Relaxed structures: In4Se3S2

In In4Se3S2, every In atom was replaced by Al or Ga. Each began in the structure of In4Se3S2, and the atoms and the lattice relaxed within its symmetry.

In4Se3S2 (C2/m), relaxed in PBEsol (GPAW):
{"group": "C2/m", "cell": {"a": 13.237, "b": 3.927, "c": 9.726, "beta": 121.0}, "sites": [["In", "4i", 0.1024, 0.5, 0.8961], ["In", "4i", 0.2032, 0, 0.3174], ["S", "4i", 0.1105, 0.5, 0.3905], ["Se", "2a", 0, 0, 0], ["Se", "4i", 0.194, 0, 0.7916]]}

Al4Se3S2 (C2/m), relaxed in PBEsol (GPAW):
{"group": "C2/m", "cell": {"a": 12.348, "b": 3.648, "c": 9.058, "beta": 121.5}, "sites": [["Al", "4i", 0.1022, 0.5, 0.8963], ["Al", "4i", 0.2046, 0, 0.321], ["S", "4i", 0.1123, 0.5, 0.3887], ["Se", "2a", 0, 0, 0], ["Se", "4i", 0.1934, 0, 0.7941]]}

Ga4Se3S2 (C2/m), relaxed in PBEsol (GPAW):
{"group": "C2/m", "cell": {"a": 12.412, "b": 3.682, "c": 9.111, "beta": 120.81}, "sites": [["Ga", "4i", 0.1082, 0.5, 0.904], ["Ga", "4i", 0.1988, 0, 0.3214], ["S", "4i", 0.1087, 0.5, 0.3943], ["Se", "2a", 0, 0, 0], ["Se", "4i", 0.1926, 0, 0.791]]}

Al4Se3S2 (C2/m), held on the lattice of In4Se3S2, relaxed in r2SCAN (VASP):
{"group": "C2/m", "cell": {"a": 13.398, "b": 3.955, "c": 9.833, "beta": 120.92}, "sites": [["Al", "4i", 0.1277, 0.5, 0.9345], ["Al", "4i", 0.195, 0, 0.3389], ["S", "4i", 0.1306, 0.5, 0.4054], ["Se", "2a", 0, 0, 0], ["Se", "4i", 0.1826, 0, 0.8112]]}

Al4Se3S2 (C2/m), held on the lattice of In4Se3S2, relaxed in PBEsol (GPAW):
{"group": "C2/m", "cell": {"a": 13.237, "b": 3.927, "c": 9.726, "beta": 121.01}, "sites": [["Al", "4i", 0.1176, 0.5, 0.923], ["Al", "4i", 0.2053, 0, 0.3327], ["S", "4i", 0.1283, 0.5, 0.3909], ["Se", "2a", 0, 0, 0], ["Se", "4i", 0.1896, 0, 0.8078]]}
